Relaxed structures: Ba2LuTaO6

In Ba2LuTaO6, every Lu atom was replaced by Sc or Y. Each began in the structure of Ba2LuTaO6, and the atoms and the lattice relaxed within its symmetry.

Ba2LuTaO6 (P4/mmm), unstable to distortion according to a learned potential, relaxed in PBEsol (GPAW):
{"group": "P4/mmm", "cell": {"a": 4.184, "c": 8.386}, "sites": [["Ba", "2h", 0.5, 0.5, 0.2317], ["Lu", "1a", 0, 0, 0], ["O", "2e", 0, 0.5, 0.5], ["O", "2f", 0, 0.5, 0], ["O", "2g", 0, 0, 0.2695], ["Ta", "1b", 0, 0, 0.5]]}

Ba2ScTaO6 (P4/mmm), relaxed in PBEsol (GPAW):
{"group": "P4/mmm", "cell": {"a": 4.09, "c": 8.291}, "sites": [["Ba", "2h", 0.5, 0.5, 0.229], ["O", "2e", 0, 0.5, 0.5], ["O", "2f", 0, 0.5, 0], ["O", "2g", 0, 0, 0.2647], ["Sc", "1a", 0, 0, 0], ["Ta", "1b", 0, 0, 0.5]]}

Ba2YTaO6 (P4/mmm), unstable to distortion according to a learned potential, relaxed in r2SCAN (VASP):
{"group": "P4/mmm", "cell": {"a": 4.236, "c": 8.501}, "sites": [["Ba", "2h", 0.5, 0.5, 0.2335], ["O", "2e", 0, 0.5, 0.5], ["O", "2f", 0, 0.5, 0], ["O", "2g", 0, 0, 0.2737], ["Ta", "1b", 0, 0, 0.5], ["Y", "1a", 0, 0, 0]]}

Ba2YTaO6 (P4/mmm), unstable to distortion according to a learned potential, relaxed in PBEsol (GPAW):
{"group": "P4/mmm", "cell": {"a": 4.214, "c": 8.458}, "sites": [["Ba", "2h", 0.5, 0.5, 0.233], ["O", "2e", 0, 0.5, 0.5], ["O", "2f", 0, 0.5, 0], ["O", "2g", 0, 0, 0.2721], ["Ta", "1b", 0, 0, 0.5], ["Y", "1a", 0, 0, 0]]}
